Relaxed structures: TiSnTaS6

A uniaxial stress strained TiSnTaS6 along [11-20]. Positive strain is tensile. The atoms and the rest of the lattice relaxed, so that the only stress is the imposed one.

TiSnTaS6 (P3m1), relaxed in optB88-vdW (CP2K):
{"group": "P3m1", "cell": {"a": 3.522, "c": 17.503}, "sites": [["S", "1b", "1/3", "2/3", 0.0763], ["S", "1b", "1/3", "2/3", 0.4213], ["S", "1b", "1/3", "2/3", 0.7546], ["S", "1c", "2/3", "1/3", 0.2427], ["S", "1c", "2/3", "1/3", 0.5869], ["S", "1c", "2/3", "1/3", 0.9182], ["Sn", "1a", 0, 0, 0.3317], ["Ta", "1a", 0, 0, 0.6708], ["Ti", "1a", 0, 0, 0.9975]]}

TiSnTaS6 (P3m1), -1% uniaxial strain along [11-20], relaxed in r2SCAN+D3(BJ) (our DFT code):
{"group": "Cm", "cell": {"a": 6.044, "b": 3.446, "c": 17.596, "beta": 90.22}, "sites": [["S", "2a", 0.1663, 0.5, 0.5811], ["S", "2a", 0.1667, 0.5, 0.9245], ["S", "2a", 0.1671, 0.5, 0.2455], ["S", "2a", 0.3331, 0, 0.4126], ["S", "2a", 0.3332, 0, 0.7548], ["S", "2a", 0.3338, 0, 0.0815], ["Sn", "2a", 0.4998, 0.5, 0.6682], ["Ta", "2a", 0.0001, 0, 0.329], ["Ti", "2a", 0.0001, 0, 0.0028]]}

TiSnTaS6 (P3m1), -1% uniaxial strain along [11-20], relaxed in rVV10 (our DFT code):
{"group": "Cm", "cell": {"a": 6.135, "b": 3.499, "c": 17.565, "beta": 90.22}, "sites": [["S", "2a", 0.1664, 0.5, 0.5789], ["S", "2a", 0.1666, 0.5, 0.9234], ["S", "2a", 0.1671, 0.5, 0.2447], ["S", "2a", 0.3332, 0, 0.4142], ["S", "2a", 0.3333, 0, 0.7569], ["S", "2a", 0.3338, 0, 0.082], ["Sn", "2a", 0.4999, 0.5, 0.6681], ["Ta", "2a", 0.0002, 0, 0.3294], ["Ti", "2a", 0.4996, 0.5, 0.0025]]}

TiSnTaS6 (P3m1), -1% uniaxial strain along [11-20], relaxed in HSE06+D3(BJ) (our DFT code):
{"group": "Cm", "cell": {"a": 5.959, "b": 3.397, "c": 16.99, "beta": 90.25}, "sites": [["S", "2a", 0.1664, 0.5, 0.5778], ["S", "2a", 0.1665, 0.5, 0.9218], ["S", "2a", 0.1671, 0.5, 0.242], ["S", "2a", 0.3331, 0, 0.4167], ["S", "2a", 0.3332, 0, 0.7574], ["S", "2a", 0.3337, 0, 0.0844], ["Sn", "2a", 0.4998, 0.5, 0.6678], ["Ta", "2a", 0.0002, 0, 0.3293], ["Ti", "2a", 0.5, 0.5, 0.003]]}

TiSnTaS6 (P3m1), -1% uniaxial strain along [11-20], relaxed in optB88-vdW (CP2K):
{"group": "Cm", "cell": {"a": 6.114, "b": 3.486, "c": 17.547, "beta": 90.23}, "sites": [["S", "2a", 0.1663, 0.5, 0.5787], ["S", "2a", 0.1665, 0.5, 0.9236], ["S", "2a", 0.167, 0.5, 0.2453], ["S", "2a", 0.3332, 0, 0.4132], ["S", "2a", 0.3333, 0, 0.7573], ["S", "2a", 0.3338, 0, 0.0819], ["Sn", "2a", 0.4998, 0.5, 0.6683], ["Ta", "2a", 0.0001, 0, 0.3292], ["Ti", "2a", 0.4999, 0.5, 0.0025]]}

TiSnTaS6 (P3m1), -0.5% uniaxial strain along [11-20], relaxed in r2SCAN+D3(BJ) (our DFT code):
{"group": "Cm", "cell": {"a": 6.037, "b": 3.464, "c": 17.579, "beta": 90.11}, "sites": [["S", "2a", 0.1665, 0.5, 0.5812], ["S", "2a", 0.1667, 0.5, 0.9246], ["S", "2a", 0.1669, 0.5, 0.2456], ["S", "2a", 0.3332, 0, 0.4126], ["S", "2a", 0.3333, 0, 0.7547], ["S", "2a", 0.3336, 0, 0.0814], ["Sn", "2a", 0.4999, 0.5, 0.6682], ["Ta", "2a", 0, 0, 0.329], ["Ti", "2a", 0, 0, 0.0028]]}

TiSnTaS6 (P3m1), -0.5% uniaxial strain along [11-20], relaxed in rVV10 (our DFT code):
{"group": "Cm", "cell": {"a": 6.128, "b": 3.516, "c": 17.545, "beta": 90.11}, "sites": [["S", "2a", 0.1665, 0.5, 0.579], ["S", "2a", 0.1666, 0.5, 0.9234], ["S", "2a", 0.1669, 0.5, 0.2448], ["S", "2a", 0.3332, 0, 0.4141], ["S", "2a", 0.3333, 0, 0.7568], ["S", "2a", 0.3336, 0, 0.0819], ["Sn", "2a", 0.5, 0.5, 0.6681], ["Ta", "2a", 0.0001, 0, 0.3294], ["Ti", "2a", 0.4998, 0.5, 0.0024]]}

TiSnTaS6 (P3m1), -0.5% uniaxial strain along [11-20], relaxed in HSE06+D3(BJ) (our DFT code):
{"group": "Cm", "cell": {"a": 5.951, "b": 3.414, "c": 16.976, "beta": 90.13}, "sites": [["S", "2a", 0.1665, 0.5, 0.5779], ["S", "2a", 0.1666, 0.5, 0.9219], ["S", "2a", 0.1669, 0.5, 0.242], ["S", "2a", 0.3332, 0, 0.4166], ["S", "2a", 0.3333, 0, 0.7574], ["S", "2a", 0.3336, 0, 0.0842], ["Sn", "2a", 0.4999, 0.5, 0.6678], ["Ta", "2a", 0.0001, 0, 0.3293], ["Ti", "2a", 0, 0, 0.0029]]}

TiSnTaS6 (P3m1), -0.5% uniaxial strain along [11-20], relaxed in optB88-vdW (CP2K):
{"group": "Cm", "cell": {"a": 6.107, "b": 3.504, "c": 17.525, "beta": 90.11}, "sites": [["S", "2a", 0.1665, 0.5, 0.5787], ["S", "2a", 0.1666, 0.5, 0.9237], ["S", "2a", 0.1668, 0.5, 0.2454], ["S", "2a", 0.3333, 0, 0.4132], ["S", "2a", 0.3333, 0, 0.7573], ["S", "2a", 0.3336, 0, 0.0818], ["Sn", "2a", 0.4999, 0.5, 0.6683], ["Ta", "2a", 0.0001, 0, 0.3292], ["Ti", "2a", 0.4999, 0.5, 0.0025]]}

TiSnTaS6 (P3m1), +0.5% uniaxial strain along [11-20], relaxed in r2SCAN+D3(BJ) (our DFT code):
{"group": "Cm", "cell": {"a": 6.022, "b": 3.498, "c": 17.544, "beta": 90.11}, "sites": [["S", "2a", 0.1665, 0.5, 0.4125], ["S", "2a", 0.1667, 0.5, 0.7546], ["S", "2a", 0.1669, 0.5, 0.0812], ["S", "2a", 0.3332, 0, 0.5812], ["S", "2a", 0.3333, 0, 0.9247], ["S", "2a", 0.3335, 0, 0.2458], ["Sn", "2a", 0.4999, 0.5, 0.6681], ["Ta", "2a", 0, 0, 0.3291], ["Ti", "2a", 0.0001, 0, 0.0028]]}

TiSnTaS6 (P3m1), +0.5% uniaxial strain along [11-20], relaxed in rVV10 (our DFT code):
{"group": "Cm", "cell": {"a": 6.114, "b": 3.552, "c": 17.502, "beta": 90.11}, "sites": [["S", "2a", 0.1666, 0.5, 0.414], ["S", "2a", 0.1666, 0.5, 0.7568], ["S", "2a", 0.1669, 0.5, 0.0818], ["S", "2a", 0.3331, 0, 0.579], ["S", "2a", 0.3333, 0, 0.9235], ["S", "2a", 0.3335, 0, 0.2449], ["Sn", "2a", 0.4999, 0.5, 0.6681], ["Ta", "2a", 0.0001, 0, 0.3294], ["Ti", "2a", 0.0001, 0, 0.0024]]}

TiSnTaS6 (P3m1), +0.5% uniaxial strain along [11-20], relaxed in HSE06+D3(BJ) (our DFT code):
{"group": "Cm", "cell": {"a": 5.935, "b": 3.448, "c": 16.946, "beta": 90.12}, "sites": [["S", "2a", 0.1665, 0.5, 0.4165], ["S", "2a", 0.1666, 0.5, 0.7573], ["S", "2a", 0.1669, 0.5, 0.0841], ["S", "2a", 0.3331, 0, 0.578], ["S", "2a", 0.3333, 0, 0.922], ["S", "2a", 0.3336, 0, 0.2423], ["Sn", "2a", 0.4999, 0.5, 0.6678], ["Ta", "2a", 0.0001, 0, 0.3293], ["Ti", "2a", 0.0001, 0, 0.0029]]}

TiSnTaS6 (P3m1), +0.5% uniaxial strain along [11-20], relaxed in optB88-vdW (CP2K):
{"group": "Cm", "cell": {"a": 6.092, "b": 3.539, "c": 17.484, "beta": 90.11}, "sites": [["S", "2a", 0.1665, 0.5, 0.4131], ["S", "2a", 0.1667, 0.5, 0.7573], ["S", "2a", 0.1669, 0.5, 0.0817], ["S", "2a", 0.3331, 0, 0.5787], ["S", "2a", 0.3333, 0, 0.9238], ["S", "2a", 0.3334, 0, 0.2455], ["Sn", "2a", 0.4999, 0.5, 0.6682], ["Ta", "2a", 0.5, 0.5, 0.3292], ["Ti", "2a", 0.0003, 0, 0.0025]]}

TiSnTaS6 (P3m1), +1% uniaxial strain along [11-20], relaxed in r2SCAN+D3(BJ) (our DFT code):
{"group": "Cm", "cell": {"a": 6.015, "b": 3.516, "c": 17.526, "beta": 90.22}, "sites": [["S", "2a", 0.1664, 0.5, 0.4124], ["S", "2a", 0.1667, 0.5, 0.7546], ["S", "2a", 0.1671, 0.5, 0.0812], ["S", "2a", 0.3329, 0, 0.5813], ["S", "2a", 0.3333, 0, 0.9247], ["S", "2a", 0.3337, 0, 0.2459], ["Sn", "2a", 0.4998, 0.5, 0.6681], ["Ta", "2a", 0.0001, 0, 0.3291], ["Ti", "2a", 0, 0, 0.0028]]}

TiSnTaS6 (P3m1), +1% uniaxial strain along [11-20], relaxed in rVV10 (our DFT code):
{"group": "Cm", "cell": {"a": 6.106, "b": 3.569, "c": 17.482, "beta": 90.21}, "sites": [["S", "2a", 0.1664, 0.5, 0.414], ["S", "2a", 0.1666, 0.5, 0.7568], ["S", "2a", 0.1673, 0.5, 0.0817], ["S", "2a", 0.3329, 0, 0.579], ["S", "2a", 0.3334, 0, 0.9236], ["S", "2a", 0.3337, 0, 0.245], ["Sn", "2a", 0.4998, 0.5, 0.6681], ["Ta", "2a", 0.0001, 0, 0.3294], ["Ti", "2a", 0.4998, 0.5, 0.0024]]}

TiSnTaS6 (P3m1), +1% uniaxial strain along [11-20], relaxed in HSE06+D3(BJ) (our DFT code):
{"group": "Cm", "cell": {"a": 5.928, "b": 3.465, "c": 16.93, "beta": 90.24}, "sites": [["S", "2a", 0.1664, 0.5, 0.4164], ["S", "2a", 0.1665, 0.5, 0.7572], ["S", "2a", 0.1671, 0.5, 0.084], ["S", "2a", 0.333, 0, 0.578], ["S", "2a", 0.3332, 0, 0.922], ["S", "2a", 0.3338, 0, 0.2424], ["Sn", "2a", 0.4998, 0.5, 0.6677], ["Ta", "2a", 0.0001, 0, 0.3294], ["Ti", "2a", 0.0001, 0, 0.0029]]}

TiSnTaS6 (P3m1), +1% uniaxial strain along [11-20], relaxed in optB88-vdW (CP2K):
{"group": "Cm", "cell": {"a": 6.086, "b": 3.557, "c": 17.46, "beta": 90.22}, "sites": [["S", "2a", 0.1664, 0.5, 0.413], ["S", "2a", 0.1667, 0.5, 0.7573], ["S", "2a", 0.1673, 0.5, 0.0816], ["S", "2a", 0.3329, 0, 0.5787], ["S", "2a", 0.3334, 0, 0.9238], ["S", "2a", 0.3336, 0, 0.2456], ["Sn", "2a", 0.4998, 0.5, 0.6683], ["Ta", "2a", 0, 0, 0.3292], ["Ti", "2a", 0.4999, 0.5, 0.0025]]}

TiSnTaS6 (P3m1), +1% uniaxial strain along [11-20], other dimensions held, relaxed in r2SCAN+D3(BJ) (VASP):
{"group": "Cm", "cell": {"a": 6.03, "b": 3.516, "c": 17.534, "beta": 90.0}, "sites": [["S", "2a", 0.1657, 0.5, 0.5877], ["S", "2a", 0.1659, 0.5, 0.2455], ["S", "2a", 0.1666, 0.5, 0.919], ["S", "2a", 0.3335, 0, 0.4186], ["S", "2a", 0.3341, 0, 0.0753], ["S", "2a", 0.3343, 0, 0.754], ["Sn", "2a", 0.4997, 0.5, 0.3318], ["Ta", "2a", 0, 0, 0.6709], ["Ti", "2a", 0.0002, 0, 0.9973]]}

TiSnTaS6 (P3m1), +1% uniaxial strain along [11-20], other dimensions held, relaxed in HSE06+D3(BJ) (our DFT code):
{"group": "Cm", "cell": {"a": 5.943, "b": 3.465, "c": 16.963, "beta": 90.0}, "sites": [["S", "2a", 0.1656, 0.5, 0.5839], ["S", "2a", 0.1658, 0.5, 0.2431], ["S", "2a", 0.1665, 0.5, 0.9161], ["S", "2a", 0.3337, 0, 0.4219], ["S", "2a", 0.3341, 0, 0.0776], ["S", "2a", 0.3345, 0, 0.7574], ["Sn", "2a", 0.4998, 0.5, 0.3323], ["Ta", "2a", 0.0001, 0, 0.6707], ["Ti", "2a", 0.4999, 0.5, 0.9969]]}

TiSnTaS6 (P3m1), +1% uniaxial strain along [11-20], other dimensions held, relaxed in optB88-vdW (CP2K):
{"group": "Cm", "cell": {"a": 6.1, "b": 3.557, "c": 17.502, "beta": 90.0}, "sites": [["S", "2a", 0.1658, 0.5, 0.5873], ["S", "2a", 0.1661, 0.5, 0.243], ["S", "2a", 0.1667, 0.5, 0.9186], ["S", "2a", 0.3337, 0, 0.421], ["S", "2a", 0.3342, 0, 0.0759], ["S", "2a", 0.3342, 0, 0.7542], ["Sn", "2a", 0.4999, 0.5, 0.3318], ["Ta", "2a", 0, 0, 0.6708], ["Ti", "2a", 0.4995, 0.5, 0.9975]]}
